Relaxed structures: CrIr3

Superlattices of CrIr3 and FeIr3 were built with (110) interfaces. Each has n planes of Cr and then n of Fe, and n was varied. Each stands free: its atoms and lattice relaxed, so the two kinds of layer share one in-plane lattice. The two pure crystals are given unstrained, in the same structure.

CrIr3 (Pm-3m), spin-polarized, relaxed in optPBE-vdW (VASP):
{"group": "Pm-3m", "cell": {"a": 3.836}, "sites": [["Cr", "1a", 0, 0, 0], ["Ir", "3c", 0, 0.5, 0.5]]}

CrIr3 (Pm-3m), spin-polarized, relaxed in LDA (GPAW):
{"group": "Pm-3m", "cell": {"a": 3.746}, "sites": [["Cr", "1a", 0, 0, 0], ["Ir", "3c", 0, 0.5, 0.5]]}

CrFeIr6 (P4/mmm), 1 + 1 superlattice, spin-polarized, relaxed in optPBE-vdW (VASP) (doubtful):
{"group": "P4/mmm", "cell": {"a": 5.428, "c": 3.829}, "sites": [["Cr", "1c", 0.5, 0.5, 0], ["Fe", "1a", 0, 0, 0], ["Ir", "2f", 0, 0.5, 0], ["Ir", "4k", 0.2521, 0.2521, 0.5]]}

CrFeIr6 (P4/mmm), 1 + 1 superlattice, spin-polarized, relaxed in LDA (GPAW) (doubtful):
{"group": "P4/mmm", "cell": {"a": 5.287, "c": 3.735}, "sites": [["Cr", "1c", 0.5, 0.5, 0], ["Fe", "1a", 0, 0, 0], ["Ir", "2f", 0, 0.5, 0], ["Ir", "4k", 0.2514, 0.2514, 0.5]]}

FeIr3 (Pm-3m), not the ground state, relaxed in PBEsol (VASP) (doubtful):
{"group": "Pm-3m", "cell": {"a": 3.746}, "sites": [["Fe", "1a", 0, 0, 0], ["Ir", "3c", 0, 0.5, 0.5]]}
